Relaxed structures: MnPS3

In MnPS3, every Mn atom was replaced by Fe, Co or Ni. Each began in the structure of MnPS3, and the atoms and the lattice relaxed within its symmetry.

MnPS3 (C2/m), spin-polarized, relaxed in rev-vdW-DF2 (VASP):
{"group": "C2/m", "cell": {"a": 5.994, "b": 10.396, "c": 6.695, "beta": 107.17}, "sites": [["Mn", "4g", 0, 0.3321, 0], ["P", "4i", 0.0572, 0, 0.1728], ["S", "4i", 0.2484, 0, 0.7499], ["S", "8j", 0.2483, 0.165, 0.2523]]}

FePS3 (C2/m), spin-polarized, not the ground state, relaxed in rev-vdW-DF2 (VASP):
{"group": "C2/m", "cell": {"a": 5.855, "b": 10.299, "c": 6.532, "beta": 107.32}, "sites": [["Fe", "4g", 0, 0.3187, 0], ["P", "4i", 0.0521, 0, 0.1762], ["S", "4i", 0.2317, 0.5, 0.2386], ["S", "8j", 0.2485, 0.1692, 0.2515]]}

CoPS3 (C2/m), relaxed in rev-vdW-DF2 (VASP):
{"group": "C2/m", "cell": {"a": 5.791, "b": 9.997, "c": 6.281, "beta": 107.65}, "sites": [["Co", "4g", 0, 0.3328, 0], ["P", "4i", 0.0621, 0, 0.1864], ["S", "4i", 0.2097, 0.5, 0.2285], ["S", "8j", 0.2414, 0.3176, 0.7711]]}

NiPS3 (C2/m), spin-polarized, relaxed in rev-vdW-DF2 (VASP):
{"group": "C2/m", "cell": {"a": 5.785, "b": 10.024, "c": 6.532, "beta": 106.99}, "sites": [["Ni", "4g", 0, 0.333, 0], ["P", "4i", 0.0586, 0, 0.175], ["S", "4i", 0.2327, 0.5, 0.2412], ["S", "8j", 0.2463, 0.3264, 0.7585]]}
